Orthorhombic Hf2CSi from first principles

This crystal was built from Ti2CSi (Pmc21; itself made from TiSi by substitution) by replacing Ti by Hf.

The geometry is from r2SCAN (our DFT code, 500 eV cutoff) under symmetry constraints. Values from the machine-learned potential PET-OMAD-S follow a separate relaxation.

Computing times, on virtual CPUs of a shared Intel Xeon (Granite Rapids) server
Method | k-points | One run
r2SCAN (our DFT code) | 13×9×7 | 3.3 min on 4 CPUs
r2SCAN (VASP) | 13×9×7 | not given
PET-OMAD-S | n/a | under 1 s on 1 CPU
One run is the wall time to compute the 8-atom cell from scratch, at fixed geometry with those k-points, plus any analysis of its bands, orbitals and charges, which differs between methods.

A machine-learned potential finds that this structure, once disturbed, distorts and gains at least 51 meV per atom. The density of states is a broadened average over interpolated bands, and can be 20% or more from the value at the Fermi level itself. The formation energy's elemental references include diamond-cubic C.

The crystal is orthorhombic (Pmc21). Its primitive cell in JSON:
{"lattice_angstrom": [[3.4069, 0.0, 0.0], [0.0, 4.9909, 0.0], [0.0, 0.0, 6.653]], "species": ["C", "C", "Si", "Si", "Hf", "Hf", "Hf", "Hf"], "fractional": [[0.0, 0.6097, 0.5454], [0.0, 0.3903, 0.0454], [0.5, 0.868, 0.4625], [0.5, 0.132, 0.9625], [0.0, 0.1417, 0.6704], [0.5, 0.3765, 0.3217], [0.5, 0.6235, 0.8217], [0.0, 0.8583, 0.1704]]}

At 0 K, PET-OMAD-S finds no imaginary vibration in a supercell of 32 atoms.

Formation energy (eV/atom): r2SCAN gives −0.423, PET-OMAD-S gives −0.482
Volume per atom (Å³): r2SCAN gives 14.14, PET-OMAD-S gives 13.88
Bulk modulus (GPa): PET-OMAD-S gives 191
Density of states at E_F (states/eV per atom): r2SCAN gives 0.20

It has no band gap in r2SCAN, and the states at the Fermi level are mainly Hf d.